Pt4SiSn3 (Pm)

This crystal was modelled from Ni4SiGe3 (Pm; itself made from NiGe by substitution) by replacing Ni by Pt, then replacing Ge by Sn.

How was it computed?
Structure relaxed by r2SCAN in the program VASP. Relaxed separately: PBEsol (VASP) and the machine-learned potential PET-MAD-S 1.6.

Computing times, on virtual CPUs of a shared Intel Xeon server
Method | k-points | One run
r2SCAN (VASP) | 7×10×6 | 4.2 min on 4 CPUs
PBEsol (VASP) | 7×10×6 | 3.2 min on 2 CPUs
TPSS (VASP) | 7×10×6 | 6 min on 2 CPUs
PET-MAD-S 1.6 | n/a | under 1 s on 1 CPU
One run is the wall time to compute the 8-atom cell from scratch, at fixed geometry with those k-points, plus any analysis of its bands, orbitals and charges, which differs between methods.

The density of states is a broadened average over interpolated bands, and can be 20% or more from the value at the Fermi level itself.

Where are the atoms?
The crystal is monoclinic (Pm). Its primitive cell in fractional coordinates:
a, b, c = 6.188, 3.806, 6.328 Å; α, β, γ = 90°, 89.7°, 90°
Si 0.6876 0 0.0834
Pt 0.515 0 0.7039
Pt 0.5231 0.5 0.2773
Pt 0.982 0 0.8366
Pt 0.9729 0.5 0.1902
Sn 0.3002 0.5 0.9126
Sn 0.2051 0 0.4046
Sn 0.8141 0.5 0.5913

What does the calculation predict?
Formation energy (eV/atom): r2SCAN gives −0.535, PBEsol gives −0.556, PET-MAD-S 1.6 gives −0.532
Volume per atom (Å³): r2SCAN gives 18.63, PBEsol gives 18.24, PET-MAD-S 1.6 gives 18.46
Bulk modulus (GPa): PET-MAD-S 1.6 gives 129
Density of states at E_F (states/eV per atom): r2SCAN gives 0.25, PBEsol gives 0.26

It has no band gap in r2SCAN.

What is known of its stability?
At 0 K, PET-MAD-S 1.6 finds no imaginary vibration in a supercell of 64 atoms.